Trigonal BaGe2Te3 from first principles

This crystal was modelled from BaSn2Te3 (P-3m1) by rearranging the Sn and Ba atoms into a pattern of space group P3m1, then replacing Sn by Ge.

Method
VASP relaxed the cell in HSE06, with PBE PAW potentials (Ge_d, Te_GW, Ba_sv_GW), a 520 eV cutoff, Gaussian smearing of 0.02 eV, 25% exact exchange screened at 0.2 1/Å, and energies, forces and stresses corrected to twice the k-points along each axis by r2SCAN's change. A copy was also relaxed with r2SCAN (VASP) and the machine-learned potential PET-MAD-S 1.6.

Computing times, on virtual CPUs of a shared AMD EPYC server
Method | k-points | One run
HSE06 (VASP) | 4×4×1 | not given
r2SCAN (VASP) | 6×6×1 | not given
SCAN (GPAW) | 6×6×1 | 9.9 min on 4 CPUs
B1WC (VASP) | 3×3×1 | not given
PET-MAD-S 1.6 | n/a | under 1 s on 1 CPU
One run is the wall time to compute the 12-atom cell from scratch, at fixed geometry with those k-points, plus any analysis of its bands, orbitals and charges, which differs between methods. Semilocal runs correct the energies, forces and stresses of HSE06 (VASP) for a coarse k-mesh, and a single run's time leaves them out.

A machine-learned potential finds that this structure, once disturbed, distorts and gains at least 11 meV per atom. Spin-orbit coupling is left out of the properties listed below, though the crystal holds Te. The HSE06 k-mesh is coarse, which can put its gap about 0.05 eV off.

Properties
Property | HSE06 | r2SCAN | PET-MAD-S 1.6
Band gap (eV) | 1.34 | 1.07 | n/a
Formation energy (eV/atom) | −0.594 | −0.594 | −0.634
Volume per atom (Å³) | 31.73 | 32.06 | 32.06
Bulk modulus (GPa) | n/a | n/a | 41

In HSE06 the gap is indirect; the conduction edge is mainly Ge p and Te s. mBJ in the program VASP has no result, as it failed a test of convergence.

Stability
At 0 K, PET-MAD-S 1.6 finds it unstable, with imaginary vibration at the zone centre (down to 85i cm⁻¹).

Structure
data_BaGe2Te3
_symmetry_space_group_name_H-M 'P-3m1'
_symmetry_Int_Tables_number 164
_cell_length_a 4.435
_cell_length_b 4.435
_cell_length_c 22.356
_cell_angle_alpha 90
_cell_angle_beta 90
_cell_angle_gamma 120
loop_
_atom_site_label
_atom_site_fract_x
_atom_site_fract_y
_atom_site_fract_z
Ge1 0 0 0
Ge2 0 0 0.5
Ge3 0.3333 0.6667 0.1482
Ba1 0.6667 0.3333 0.3242
Te1 0.6667 0.3333 0.0741
Te2 0.3333 0.6667 0.4263
Te3 0 0 0.2218